Relaxed structures: AlCoPtNi

A uniaxial stress strained AlCoPtNi along [001]. Positive strain is tensile. Indices refer to the conventional cell of the ordered crystal (Pmmm). On the tetragonal axes of the simpler crystal in which Al and Co aren't told apart, [001] is of the type <100>. The atoms and the rest of the lattice relaxed, so that the only stress is the imposed one.

AlCoPtNi (Pmmm), spin-polarized, relaxed in PBEsol (GPAW):
{"group": "Pmmm", "cell": {"a": 3.621, "b": 3.662, "c": 3.704}, "sites": [["Al", "1a", 0, 0, 0], ["Co", "1d", 0.5, 0, 0.5], ["Ni", "1g", 0, 0.5, 0.5], ["Pt", "1f", 0.5, 0.5, 0]]}

AlCoPtNi (Pmmm), -2% uniaxial strain along [001], spin-polarized, relaxed in PBEsol (GPAW):
{"group": "Pmmm", "cell": {"a": 3.63, "b": 3.657, "c": 3.682}, "sites": [["Al", "1a", 0, 0, 0], ["Co", "1f", 0.5, 0.5, 0], ["Ni", "1d", 0.5, 0, 0.5], ["Pt", "1g", 0, 0.5, 0.5]]}

AlCoPtNi (Pmmm), -1% uniaxial strain along [001], spin-polarized, relaxed in PBEsol (GPAW):
{"group": "Pmmm", "cell": {"a": 3.639, "b": 3.667, "c": 3.671}, "sites": [["Al", "1a", 0, 0, 0], ["Co", "1f", 0.5, 0.5, 0], ["Ni", "1g", 0, 0.5, 0.5], ["Pt", "1d", 0.5, 0, 0.5]]}

AlCoPtNi (Pmmm), +1% uniaxial strain along [001], spin-polarized, relaxed in PBEsol (GPAW):
{"group": "Pmmm", "cell": {"a": 3.6, "b": 3.656, "c": 3.741}, "sites": [["Al", "1a", 0, 0, 0], ["Co", "1d", 0.5, 0, 0.5], ["Ni", "1g", 0, 0.5, 0.5], ["Pt", "1f", 0.5, 0.5, 0]]}

AlCoPtNi (Pmmm), +2% uniaxial strain along [001], spin-polarized, relaxed in PBEsol (GPAW):
{"group": "Pmmm", "cell": {"a": 3.579, "b": 3.653, "c": 3.778}, "sites": [["Al", "1a", 0, 0, 0], ["Co", "1d", 0.5, 0, 0.5], ["Ni", "1g", 0, 0.5, 0.5], ["Pt", "1f", 0.5, 0.5, 0]]}

AlCoPtNi (Pmmm), +2% uniaxial strain along [001], other dimensions held, spin-polarized, relaxed in PBEsol (GPAW):
{"group": "Pmmm", "cell": {"a": 3.621, "b": 3.662, "c": 3.778}, "sites": [["Al", "1a", 0, 0, 0], ["Co", "1d", 0.5, 0, 0.5], ["Ni", "1g", 0, 0.5, 0.5], ["Pt", "1f", 0.5, 0.5, 0]]}
